Crystal record: CuScI3Br (Cm)

CuScI3Br was modelled from CuGaBr4 (C2/m; itself made from CdCl2 by substitution) by replacing 75% of the Br by I in an ordered pattern, then replacing Ga by Sc.

How was it computed?
GPAW relaxed the cell in PBE+D3(BJ), with GPAW's PBE PAW data sets, plane waves to 550 eV, Gaussian smearing of 0.02 eV, D3(BJ) dispersion. That geometry also served for r2SCAN (VASP).

Computing times, on virtual CPUs of a shared server
Method | k-points | One run
PBE+D3(BJ) (GPAW) | 6×6×4 | 2.8 min on 2 CPUs
r2SCAN (VASP) | 6×6×4 | not given
One run is the wall time to compute the 6-atom cell from scratch, at fixed geometry with those k-points, plus any analysis of its bands, orbitals and charges, which differs between methods.

A machine-learned potential finds that this structure, once disturbed, distorts and gains at least 34 meV per atom. Spin-orbit coupling is left out of the properties listed below, though the crystal holds I. The formation energy's elemental references include the Br2 molecule and the I2 molecule.

Where are the atoms?
The crystal is monoclinic, Cm (No. 8), with a = 13.490 Å, b = 3.958 Å, c = 7.017 Å, β = 99.2°. Its sites are Cu 2a (0.0095, 0, 0.065); Sc 2a (0.4928, 0, 0.485); Br 2a (0.8803, 0, 0.587); I 2a (0.6069, 0, 0.866), 2a (0.3744, 0, 0.108), 2a (0.1362, 0, 0.390). Sc has 2 Br at 2.66 and 4 I at 2.86 to 2.92 Å; Cu has 5 I at 2.62 to 2.86 Å.

What does the calculation predict?
Property | Method and value
Band gap (eV) | PBE+D3(BJ) gives 0.43, r2SCAN gives 0.64
Formation energy (eV/atom) | PBE+D3(BJ) gives −1.195
Volume per atom (Å³) | PBE+D3(BJ) gives 30.82
Harmonic-mean hole mass (m_e) | PBE+D3(BJ) gives 0.77

In PBE+D3(BJ) the gap is nearly direct; the valence edge is mainly Cu d and I p; the conduction edge is mainly Sc d.